Relaxed structures: PtPd4

A uniaxial stress strained PtPd4 along [0001]. Positive strain is tensile. Indices refer to the conventional cell of the ordered crystal (R-3m). On the cubic axes of the simpler crystal in which Pd and Pt aren't told apart, [0001] is of the type <111>. The atoms and the rest of the lattice relaxed, so that the only stress is the imposed one.

PtPd4 (R-3m), -1% uniaxial strain along [0001], relaxed in PBEsol:
{"group": "R-3m", "cell": {"a": 2.752, "c": 33.348}, "sites": [["Pd", "6c", 0, 0, 0.1999], ["Pd", "6c", 0, 0, 0.4005], ["Pt", "3a", 0, 0, 0]]}

PtPd4 (R-3m), +1% uniaxial strain along [0001], relaxed in PBEsol:
{"group": "R-3m", "cell": {"a": 2.734, "c": 34.021}, "sites": [["Pd", "6c", 0, 0, 0.1999], ["Pd", "6c", 0, 0, 0.4005], ["Pt", "3a", 0, 0, 0]]}

PtPd4 (R-3m), +2% uniaxial strain along [0001], relaxed in PBEsol:
{"group": "R-3m", "cell": {"a": 2.726, "c": 34.358}, "sites": [["Pd", "6c", 0, 0, 0.1999], ["Pd", "6c", 0, 0, 0.4004], ["Pt", "3a", 0, 0, 0]]}

PtPd4 (R-3m), +2% uniaxial strain along [0001], other dimensions held, relaxed in PBEsol:
{"group": "R-3m", "cell": {"a": 2.743, "c": 34.358}, "sites": [["Pd", "6c", 0, 0, 0.1999], ["Pd", "6c", 0, 0, 0.4004], ["Pt", "3a", 0, 0, 0]]}
